Relaxed structures: TaWSe4

In TaWSe4, every Ta atom was replaced by V, Nb or Mo. Each began in the structure of TaWSe4, and the atoms and the lattice relaxed within its symmetry.

VWSe4 (P-6m2), spin-polarized, relaxed in PBE+D3(BJ) (VASP):
{"group": "P-6m2", "cell": {"a": 3.296, "c": 12.501}, "sites": [["Se", "2g", 0, 0, 0.1342], ["Se", "2h", "1/3", "2/3", 0.3728], ["V", "1f", "2/3", "1/3", 0.5], ["W", "1e", "2/3", "1/3", 0]]}

NbWSe4 (P-6m2), relaxed in PBE+D3(BJ) (VASP):
{"group": "P-6m2", "cell": {"a": 3.361, "c": 12.459}, "sites": [["Nb", "1f", "2/3", "1/3", 0.5], ["Se", "2g", 0, 0, 0.1326], ["Se", "2h", "1/3", "2/3", 0.3634], ["W", "1e", "2/3", "1/3", 0]]}

MoWSe4 (P-6m2), relaxed in PBE+D3(BJ) (VASP):
{"group": "P-6m2", "cell": {"a": 3.288, "c": 12.89}, "sites": [["Mo", "1f", "2/3", "1/3", 0.5], ["Se", "2g", 0, 0, 0.1305], ["Se", "2h", "1/3", "2/3", 0.3704], ["W", "1e", "2/3", "1/3", 0]]}

VWSe4 (P-6m2), held on the lattice of TaWSe4, spin-polarized, relaxed in PBE+D3(BJ) (VASP):
{"group": "P-6m2", "cell": {"a": 3.363, "c": 12.553}, "sites": [["Se", "2g", 0, 0, 0.1319], ["Se", "2h", "1/3", "2/3", 0.3744], ["V", "1f", "2/3", "1/3", 0.5], ["W", "1e", "2/3", "1/3", 0]]}
